Relaxed structures: MoSeTe

Biaxial strain was applied to MoSeTe in the (0001) plane. Positive strain is tensile. The atoms and the rest of the lattice relaxed, so that the only stress is the imposed one.

MoSeTe (P-6m2), relaxed in LDA (VASP):
{"group": "P-6m2", "cell": {"a": 3.362, "c": 13.266}, "sites": [["Mo", "1b", 0, 0, 0.5], ["Mo", "1e", "2/3", "1/3", 0], ["Se", "2g", 0, 0, 0.1224], ["Te", "2i", "2/3", "1/3", 0.3608]]}

MoSeTe (P-6m2), -1.5% biaxial strain in the (0001) plane, relaxed in r2SCAN+D3(BJ) (our DFT code):
{"group": "P-6m2", "cell": {"a": 3.362, "c": 13.663}, "sites": [["Mo", "1b", 0, 0, 0.5], ["Mo", "1e", "2/3", "1/3", 0], ["Se", "2g", 0, 0, 0.1198], ["Te", "2i", "2/3", "1/3", 0.3637]]}

MoSeTe (P-6m2), -1.5% biaxial strain in the (0001) plane, relaxed in rVV10 (our DFT code):
{"group": "P-6m2", "cell": {"a": 3.422, "c": 13.791}, "sites": [["Mo", "1b", 0, 0, 0.5], ["Mo", "1e", "2/3", "1/3", 0], ["Se", "2g", 0, 0, 0.1208], ["Te", "2i", "2/3", "1/3", 0.3627]]}

MoSeTe (P-6m2), -1.5% biaxial strain in the (0001) plane, relaxed in LDA (VASP):
{"group": "P-6m2", "cell": {"a": 3.312, "c": 13.373}, "sites": [["Mo", "1b", 0, 0, 0.5], ["Mo", "1e", "2/3", "1/3", 0], ["Se", "2g", 0, 0, 0.1226], ["Te", "2i", "2/3", "1/3", 0.3603]]}

MoSeTe (P-6m2), -3% biaxial strain in the (0001) plane, relaxed in r2SCAN+D3(BJ) (our DFT code):
{"group": "P-6m2", "cell": {"a": 3.311, "c": 13.76}, "sites": [["Mo", "1b", 0, 0, 0.5], ["Mo", "1e", "2/3", "1/3", 0], ["Se", "2g", 0, 0, 0.1201], ["Te", "2i", "2/3", "1/3", 0.3631]]}

MoSeTe (P-6m2), -3% biaxial strain in the (0001) plane, relaxed in rVV10 (our DFT code):
{"group": "P-6m2", "cell": {"a": 3.37, "c": 13.908}, "sites": [["Mo", "1b", 0, 0, 0.5], ["Mo", "1e", "2/3", "1/3", 0], ["Se", "2g", 0, 0, 0.121], ["Te", "2i", "2/3", "1/3", 0.3623]]}

MoSeTe (P-6m2), -3% biaxial strain in the (0001) plane, relaxed in LDA (VASP):
{"group": "P-6m2", "cell": {"a": 3.261, "c": 13.486}, "sites": [["Mo", "1b", 0, 0, 0.5], ["Mo", "1e", "2/3", "1/3", 0], ["Se", "2g", 0, 0, 0.123], ["Te", "2i", "2/3", "1/3", 0.3599]]}

MoSeTe (P-6m2), -4.5% biaxial strain in the (0001) plane, relaxed in r2SCAN+D3(BJ) (our DFT code):
{"group": "P-6m2", "cell": {"a": 3.26, "c": 13.862}, "sites": [["Mo", "1b", 0, 0, 0.5], ["Mo", "1e", "2/3", "1/3", 0], ["Se", "2g", 0, 0, 0.1205], ["Te", "2i", "2/3", "1/3", 0.3625]]}

MoSeTe (P-6m2), -4.5% biaxial strain in the (0001) plane, relaxed in rVV10 (our DFT code):
{"group": "P-6m2", "cell": {"a": 3.318, "c": 14.029}, "sites": [["Mo", "1b", 0, 0, 0.5], ["Mo", "1e", "2/3", "1/3", 0], ["Se", "2g", 0, 0, 0.1213], ["Te", "2i", "2/3", "1/3", 0.3619]]}

MoSeTe (P-6m2), -4.5% biaxial strain in the (0001) plane, relaxed in LDA (VASP):
{"group": "P-6m2", "cell": {"a": 3.211, "c": 13.604}, "sites": [["Mo", "1b", 0, 0, 0.5], ["Mo", "1e", "2/3", "1/3", 0], ["Se", "2g", 0, 0, 0.1233], ["Te", "2i", "2/3", "1/3", 0.3593]]}

MoSeTe (P-6m2), -4.5% biaxial strain in the (0001) plane, other dimensions held, relaxed in r2SCAN+D3(BJ) (our DFT code):
{"group": "P-6m2", "cell": {"a": 3.26, "c": 13.57}, "sites": [["Mo", "1b", 0, 0, 0.5], ["Mo", "1e", "2/3", "1/3", 0], ["Se", "2g", 0, 0, 0.1228], ["Te", "2i", "2/3", "1/3", 0.3599]]}

MoSeTe (P-6m2), -4.5% biaxial strain in the (0001) plane, other dimensions held, relaxed in rVV10 (our DFT code):
{"group": "P-6m2", "cell": {"a": 3.318, "c": 13.676}, "sites": [["Mo", "1b", 0, 0, 0.5], ["Mo", "1e", "2/3", "1/3", 0], ["Se", "2g", 0, 0, 0.124], ["Te", "2i", "2/3", "1/3", 0.3588]]}

MoSeTe (P-6m2), -4.5% biaxial strain in the (0001) plane, other dimensions held, relaxed in LDA (VASP):
{"group": "P-6m2", "cell": {"a": 3.211, "c": 13.271}, "sites": [["Mo", "1b", 0, 0, 0.5], ["Mo", "1e", "2/3", "1/3", 0], ["Se", "2g", 0, 0, 0.1261], ["Te", "2i", "2/3", "1/3", 0.3562]]}
